Relaxed structures: BaMoO4

In BaMoO4, one Ba atom in 4 was replaced by Ti or Ce. All runs used one cell of 24 atoms, in which the atoms and the lattice relaxed.

Ce substituting for Ba in BaMoO4 (I41/a), 1 in 4, spin-polarized, relaxed in PBEsol:
24
Lattice="-2.7441 -2.7441 -6.1198 2.7441 2.7441 -6.1198 5.498 -5.4981 0" pbc="T T T"
O 1.49 -0.772 -10.207
O 4.112 -4.654 -10.01
Mo 2.751 -5.496 -9.154
Ba 0.002 -2.747 -9.161
O 3.575 -1.373 -8.366
O 1.918 1.369 -8.366
O 3.538 -6.726 -8.144
O 1.964 -4.265 -8.144
O 4.844 -4.121 -7.184
O 0.751 -1.207 -7.066
Mo 5.449 -5.434 -6.121
Ba 8.223 -2.753 -6.124
Ba 2.769 -2.75 -6.124
Mo 5.542 -0.069 -6.121
O 4.11 -6.096 -5.127
O 1.393 -4.895 -5.127
O 4.315 -0.821 -5.084
O 1.179 0.816 -5.084
O 1.259 -1.977 -4.088
O 4.135 -3.593 -3.89
Ce 2.751 -5.496 -3.078
Mo 0.002 -2.747 -3.098
O 3.403 -4.126 -1.064
O 1.998 -1.542 -0.946
